Relaxed structures: NbMo3

In NbMo3, every Nb atom was replaced by Ti, V or Ta. Each began in the structure of NbMo3, and the atoms and the lattice relaxed within its symmetry.

NbMo3 (Fm-3m), relaxed in PBEsol+SOC (VASP):
{"group": "Fm-3m", "cell": {"a": 6.33}, "sites": [["Mo", "4b", 0, 0, 0.5], ["Mo", "8c", 0.25, 0.25, 0.25], ["Nb", "4a", 0, 0, 0]]}

NbMo3 (Fm-3m), relaxed in r2SCAN+rVV10 (VASP):
{"group": "Fm-3m", "cell": {"a": 6.361}, "sites": [["Mo", "4b", 0, 0, 0.5], ["Mo", "8c", 0.25, 0.25, 0.25], ["Nb", "4a", 0, 0, 0]]}

NbMo3 (Fm-3m), relaxed in MS0 (VASP):
{"group": "Fm-3m", "cell": {"a": 6.355}, "sites": [["Mo", "4b", 0, 0, 0.5], ["Mo", "8c", 0.25, 0.25, 0.25], ["Nb", "4a", 0, 0, 0]]}

TiMo3 (Fm-3m), relaxed in PBEsol+SOC (VASP):
{"group": "Fm-3m", "cell": {"a": 6.243}, "sites": [["Mo", "4b", 0, 0, 0.5], ["Mo", "8c", 0.25, 0.25, 0.25], ["Ti", "4a", 0, 0, 0]]}

TiMo3 (Fm-3m), relaxed in r2SCAN+rVV10 (VASP):
{"group": "Fm-3m", "cell": {"a": 6.286}, "sites": [["Mo", "4b", 0, 0, 0.5], ["Mo", "8c", 0.25, 0.25, 0.25], ["Ti", "4a", 0, 0, 0]]}

TiMo3 (Fm-3m), relaxed in MS0 (VASP):
{"group": "Fm-3m", "cell": {"a": 6.285}, "sites": [["Mo", "4b", 0, 0, 0.5], ["Mo", "8c", 0.25, 0.25, 0.25], ["Ti", "4a", 0, 0, 0]]}

VMo3 (Fm-3m), relaxed in PBEsol+SOC (VASP):
{"group": "Fm-3m", "cell": {"a": 6.172}, "sites": [["Mo", "4b", 0, 0, 0.5], ["Mo", "8c", 0.25, 0.25, 0.25], ["V", "4a", 0, 0, 0]]}

VMo3 (Fm-3m), relaxed in r2SCAN+rVV10 (VASP):
{"group": "Fm-3m", "cell": {"a": 6.209}, "sites": [["Mo", "4b", 0, 0, 0.5], ["Mo", "8c", 0.25, 0.25, 0.25], ["V", "4a", 0, 0, 0]]}

VMo3 (Fm-3m), relaxed in MS0 (VASP):
{"group": "Fm-3m", "cell": {"a": 6.21}, "sites": [["Mo", "4b", 0, 0, 0.5], ["Mo", "8c", 0.25, 0.25, 0.25], ["V", "4a", 0, 0, 0]]}

TaMo3 (Fm-3m), relaxed in PBEsol+SOC (VASP):
{"group": "Fm-3m", "cell": {"a": 6.323}, "sites": [["Mo", "4b", 0, 0, 0.5], ["Mo", "8c", 0.25, 0.25, 0.25], ["Ta", "4a", 0, 0, 0]]}

TaMo3 (Fm-3m), relaxed in r2SCAN+rVV10 (VASP):
{"group": "Fm-3m", "cell": {"a": 6.361}, "sites": [["Mo", "4b", 0, 0, 0.5], ["Mo", "8c", 0.25, 0.25, 0.25], ["Ta", "4a", 0, 0, 0]]}

TaMo3 (Fm-3m), relaxed in MS0 (VASP):
{"group": "Fm-3m", "cell": {"a": 6.345}, "sites": [["Mo", "4b", 0, 0, 0.5], ["Mo", "8c", 0.25, 0.25, 0.25], ["Ta", "4a", 0, 0, 0]]}

VMo3 (Fm-3m), held on the lattice of NbMo3, relaxed in r2SCAN (our DFT code):
{"group": "Fm-3m", "cell": {"a": 6.368}, "sites": [["Mo", "4b", 0, 0, 0.5], ["Mo", "8c", 0.25, 0.25, 0.25], ["V", "4a", 0, 0, 0]]}

VMo3 (Fm-3m), held on the lattice of NbMo3, relaxed in PBEsol (our DFT code):
{"group": "Fm-3m", "cell": {"a": 6.322}, "sites": [["Mo", "4b", 0, 0, 0.5], ["Mo", "8c", 0.25, 0.25, 0.25], ["V", "4a", 0, 0, 0]]}

VMo3 (Fm-3m), held on the lattice of NbMo3, relaxed in PBEsol+SOC (VASP):
{"group": "Fm-3m", "cell": {"a": 6.33}, "sites": [["Mo", "4b", 0, 0, 0.5], ["Mo", "8c", 0.25, 0.25, 0.25], ["V", "4a", 0, 0, 0]]}

VMo3 (Fm-3m), held on the lattice of NbMo3, relaxed in r2SCAN+rVV10 (VASP):
{"group": "Fm-3m", "cell": {"a": 6.361}, "sites": [["Mo", "4b", 0, 0, 0.5], ["Mo", "8c", 0.25, 0.25, 0.25], ["V", "4a", 0, 0, 0]]}

VMo3 (Fm-3m), held on the lattice of NbMo3, relaxed in MS0 (VASP):
{"group": "Fm-3m", "cell": {"a": 6.355}, "sites": [["Mo", "4b", 0, 0, 0.5], ["Mo", "8c", 0.25, 0.25, 0.25], ["V", "4a", 0, 0, 0]]}

VMo3 (Fm-3m), held on the lattice of NbMo3, relaxed in HSE06 (our DFT code):
{"group": "Fm-3m", "cell": {"a": 6.332}, "sites": [["Mo", "4b", 0, 0, 0.5], ["Mo", "8c", 0.25, 0.25, 0.25], ["V", "4a", 0, 0, 0]]}
